Relaxed structures: Ca3SiO

Hydrostatic pressure was applied to Ca3SiO. The atoms and the lattice relaxed at each pressure.

Ca3SiO (Pnma), relaxed in SOGGA (VASP):
{"group": "Pnma", "cell": {"a": 6.583, "b": 9.31, "c": 6.599}, "sites": [["Ca", "4c", 0.0005, 0.25, 0.969], ["Ca", "8d", 0.2437, 0.0157, 0.2562], ["O", "4a", 0, 0, 0], ["Si", "4c", 0.0021, 0.75, 0.5005]]}

Ca3SiO (Pnma), at 1.5 GPa, relaxed in HSE06 (VASP):
{"group": "Pnma", "cell": {"a": 6.604, "b": 9.35, "c": 6.624}, "sites": [["Ca", "4c", 0.001, 0.25, 0.9657], ["Ca", "8d", 0.2402, 0.0174, 0.2598], ["O", "4a", 0, 0, 0], ["Si", "4c", 0.0038, 0.75, 0.5007]]}

Ca3SiO (Pnma), at 1.5 GPa, relaxed in PBEsol (VASP):
{"group": "Pnma", "cell": {"a": 6.544, "b": 9.256, "c": 6.562}, "sites": [["Ca", "4c", 0.0006, 0.25, 0.968], ["Ca", "8d", 0.2423, 0.0162, 0.2577], ["O", "4a", 0, 0, 0], ["Si", "4c", 0.0027, 0.75, 0.5005]]}

Ca3SiO (Pnma), at 1.5 GPa, relaxed in r2SCAN (VASP):
{"group": "Pnma", "cell": {"a": 6.602, "b": 9.345, "c": 6.625}, "sites": [["Ca", "4c", 0.0011, 0.25, 0.9641], ["Ca", "8d", 0.2399, 0.0182, 0.2601], ["O", "4a", 0, 0, 0], ["Si", "4c", 0.0041, 0.75, 0.5007]]}

Ca3SiO (Pnma), at 3 GPa, relaxed in HSE06 (VASP):
{"group": "Pnma", "cell": {"a": 6.56, "b": 9.284, "c": 6.579}, "sites": [["Ca", "4c", 0.0007, 0.25, 0.9677], ["Ca", "8d", 0.2423, 0.0164, 0.2577], ["O", "4a", 0, 0, 0], ["Si", "4c", 0.0028, 0.75, 0.5005]]}

Ca3SiO (Pnma), at 3 GPa, relaxed in PBEsol (VASP):
{"group": "Pnma", "cell": {"a": 6.499, "b": 9.192, "c": 6.517}, "sites": [["Ca", "4c", 0.0004, 0.25, 0.9693], ["Ca", "8d", 0.2444, 0.0155, 0.2556], ["O", "4a", 0, 0, 0], ["Si", "4c", 0.0019, 0.75, 0.5004]]}

Ca3SiO (Pnma), at 3 GPa, relaxed in r2SCAN (VASP):
{"group": "Pnma", "cell": {"a": 6.559, "b": 9.283, "c": 6.579}, "sites": [["Ca", "4c", 0.001, 0.25, 0.9667], ["Ca", "8d", 0.2394, 0.0169, 0.2605], ["O", "4a", 0, 0, 0], ["Si", "4c", 0.0042, 0.75, 0.5006]]}

Ca3SiO (Pnma), at 4.5 GPa, relaxed in HSE06 (VASP):
{"group": "Pnma", "cell": {"a": 6.518, "b": 9.222, "c": 6.538}, "sites": [["Ca", "4c", 0.0003, 0.25, 0.9686], ["Ca", "8d", 0.2458, 0.0159, 0.2542], ["O", "4a", 0, 0, 0], ["Si", "4c", 0.0014, 0.75, 0.5004]]}

Ca3SiO (Pnma), at 4.5 GPa, relaxed in PBEsol (VASP):
{"group": "Pnma", "cell": {"a": 6.459, "b": 9.133, "c": 6.477}, "sites": [["Ca", "4c", 0.0003, 0.25, 0.9701], ["Ca", "8d", 0.2464, 0.0151, 0.2536], ["O", "4a", 0, 0, 0], ["Si", "4c", 0.0013, 0.75, 0.5004]]}

Ca3SiO (Pnma), at 4.5 GPa, relaxed in r2SCAN (VASP):
{"group": "Pnma", "cell": {"a": 6.518, "b": 9.223, "c": 6.541}, "sites": [["Ca", "4c", 0.0005, 0.25, 0.9667], ["Ca", "8d", 0.2435, 0.0168, 0.2565], ["O", "4a", 0, 0, 0], ["Si", "4c", 0.0024, 0.75, 0.5004]]}

Ca3SiO (started in Pnma), at 4.5 GPa, relaxed in SOGGA (VASP) (doubtful: this method may have relaxed the cell to another structure than the given one):
{"group": "Imma", "cell": {"a": 6.452, "b": 9.125, "c": 6.467}, "sites": [["Ca", "4e", 0, 0.25, 0.9736], ["Ca", "8g", 0.25, 0.0133, 0.25], ["O", "4a", 0, 0, 0], ["Si", "4e", 0, 0.25, 0.4998]]}
